Relaxed structures: LuYO4

The outermost plane of Lu on both faces of a (010) film of LuYO4 was replaced by Sc, La or Dy. The film has 24 atoms in its cell. They relaxed, at the in-plane lattice that an earlier step gave it.

A (010) film of LuYO4, about 7 Å thick (on the ordered crystal's own axes), relaxed in PBEsol:
24
Lattice="6.0509 0 0 -0.6942 6.7168 0 0 0 18.4473" pbc="T T F"
O 1.348 4.802 6.433
O 3.532 3.089 6.54
O 0.749 6.157 6.492
Y 3.234 0.959 6.631
O 5.424 1.232 6.581
Lu 5.673 3.332 6.712
Y 2.812 4.299 8.212
Lu -0.674 6.705 8.215
O 1.771 1.512 8.338
O 3.135 6.499 8.326
O 1.037 2.778 8.372
O 5.106 4.514 8.363
O 5.453 1.155 10.084
O 3.482 3.141 10.121
O 1.423 4.871 10.109
O 0.69 6.136 10.075
Y 3.159 0.941 10.236
Lu -0.327 3.346 10.232
Lu 5.326 6.691 11.735
Y 2.887 4.317 11.816
O 5.077 4.59 11.866
O 3.184 6.447 11.908
O 1.695 1.444 12.014
O 1.096 2.798 11.955

A (010) film of LuYO4, about 7 Å thick (on the ordered crystal's own axes), relaxed in r2SCAN:
24
Lattice="6.0509 0 0 -0.6942 6.7168 0 0 0 18.4473" pbc="T T F"
O 1.369 4.807 6.399
O 3.531 3.089 6.51
O 0.72 6.146 6.458
Y 3.23 0.95 6.593
O 5.432 1.236 6.556
Lu 5.678 3.341 6.684
Y 2.811 4.292 8.206
Lu -0.673 6.71 8.207
O 1.782 1.519 8.327
O 3.133 6.502 8.308
O 1.024 2.773 8.365
O 5.109 4.511 8.354
O 5.457 1.152 10.093
O 3.48 3.143 10.14
O 1.435 4.877 10.12
O 0.677 6.132 10.082
Y 3.158 0.934 10.241
Lu -0.326 3.351 10.24
Lu 5.331 6.7 11.763
Y 2.883 4.309 11.854
O 5.085 4.594 11.891
O 3.184 6.448 11.937
O 1.716 1.448 12.048
O 1.067 2.788 11.989

A (010) film of LuYO4, about 7 Å thick (on the ordered crystal's own axes), with Sc for the outermost Lu, relaxed in PBEsol:
24
Lattice="6.0509 0 0 -0.6942 6.7168 0 0 0 18.5838" pbc="T T F"
O 3.607 3.134 6.632
O 1.176 4.701 6.567
O 0.816 6.129 6.601
Y 3.266 1.002 6.705
O 5.445 1.304 6.701
Sc 5.62 3.306 6.916
Y 2.797 4.307 8.277
Lu -0.655 6.695 8.277
O 1.781 1.52 8.395
O 1.044 2.78 8.445
O 3.149 6.5 8.373
O 5.102 4.498 8.455
O 5.449 1.139 10.129
O 0.697 6.139 10.139
O 3.496 3.142 10.211
O 1.434 4.878 10.189
Y 3.144 0.948 10.307
Lu -0.308 3.337 10.307
Sc 5.273 6.664 11.668
Y 2.918 4.361 11.879
O 5.098 4.662 11.883
O 1.523 1.343 12.016
O 1.163 2.771 11.983
O 3.26 6.493 11.952

A (010) film of LuYO4, about 7 Å thick (on the ordered crystal's own axes), with Sc for the outermost Lu, relaxed in r2SCAN:
24
Lattice="6.0509 0 0 -0.6942 6.7168 0 0 0 18.5838" pbc="T T F"
O 1.19 4.7 6.533
O 3.606 3.138 6.604
O 0.793 6.126 6.567
Y 3.262 0.998 6.664
O 5.455 1.305 6.671
Sc 5.624 3.309 6.892
Y 2.794 4.302 8.272
Lu -0.654 6.698 8.266
O 1.793 1.527 8.384
O 1.032 2.776 8.444
O 5.106 4.494 8.447
O 3.147 6.502 8.351
O 5.453 1.135 10.137
O 0.685 6.134 10.14
O 3.494 3.144 10.233
O 1.446 4.885 10.2
Y 3.141 0.944 10.312
Lu -0.307 3.34 10.318
Sc 5.277 6.668 11.692
Y 2.915 4.356 11.919
O 5.108 4.663 11.912
O 1.14 2.768 12.017
O 3.259 6.497 11.98
O 1.537 1.342 12.051

A (010) film of LuYO4, about 7 Å thick (on the ordered crystal's own axes), with La for the outermost Lu, relaxed in PBEsol:
24
Lattice="6.0509 0 0 -0.6942 6.7168 0 0 0 18.5838" pbc="T T F"
O 1.653 5.076 6.418
La -0.334 3.382 6.487
O 0.634 6.156 6.484
O 5.368 1.144 6.614
O 3.419 3.004 6.558
Y 3.178 0.841 6.727
Y 2.834 4.281 8.267
Lu 5.352 6.714 8.324
O 1.757 1.496 8.437
O 1.037 2.768 8.434
O 5.112 4.521 8.364
O 3.137 6.493 8.471
O 3.484 3.135 10.113
O 1.41 4.854 10.147
O 0.69 6.126 10.15
O 5.459 1.162 10.219
Y 3.181 0.923 10.317
Lu 5.699 3.355 10.26
Y 2.831 4.199 11.857
O 5.021 4.502 11.97
O 3.072 6.362 12.026
La 0.013 0.024 12.096
O 0.981 2.798 12.1
O 2 1.717 12.166

A (010) film of LuYO4, about 7 Å thick (on the ordered crystal's own axes), with La for the outermost Lu, relaxed in r2SCAN:
24
Lattice="6.0509 0 0 -0.6942 6.7168 0 0 0 18.5838" pbc="T T F"
La -0.333 3.39 6.444
O 1.678 5.099 6.382
O 3.408 3.005 6.519
O 0.619 6.151 6.451
O 5.37 1.138 6.59
Y 3.176 0.828 6.696
Lu 6.048 0.003 8.32
Y 2.831 4.272 8.258
O 5.115 4.52 8.349
O 1.767 1.497 8.427
O 1.023 2.761 8.421
O 3.138 6.494 8.465
O 3.485 3.136 10.119
O 5.462 1.161 10.234
O 1.42 4.856 10.157
O 0.676 6.119 10.163
Y 3.179 0.914 10.325
Lu 5.701 3.361 10.263
Y 2.829 4.187 11.888
O 5.023 4.497 11.994
La 0.014 0.032 12.14
O 0.966 2.793 12.132
O 3.061 6.363 12.065
O 2.025 1.741 12.202

A (010) film of LuYO4, about 7 Å thick (on the ordered crystal's own axes), with Dy for the outermost Lu, spin-polarized, relaxed in PBEsol:
24
Lattice="6.0509 0 0 -0.6942 6.7168 0 0 0 18.5838" pbc="T T F"
O 1.452 4.873 6.48
O 0.709 6.152 6.542
O 5.406 1.208 6.629
O 3.5 3.055 6.605
Y 3.213 0.925 6.702
Dy 5.688 3.347 6.696
Y 2.821 4.295 8.284
Lu -0.684 6.709 8.296
O 1.763 1.511 8.412
O 1.038 2.781 8.442
O 5.107 4.519 8.416
O 3.133 6.501 8.41
O 0.691 6.139 10.141
O 5.454 1.161 10.168
O 3.48 3.142 10.174
O 1.416 4.869 10.172
Y 3.169 0.937 10.3
Lu -0.337 3.351 10.288
Y 2.866 4.283 11.882
Dy 5.341 6.705 11.888
O 1.056 2.793 12.041
O 5.059 4.566 11.955
O 3.153 6.414 11.979
O 1.799 1.515 12.103
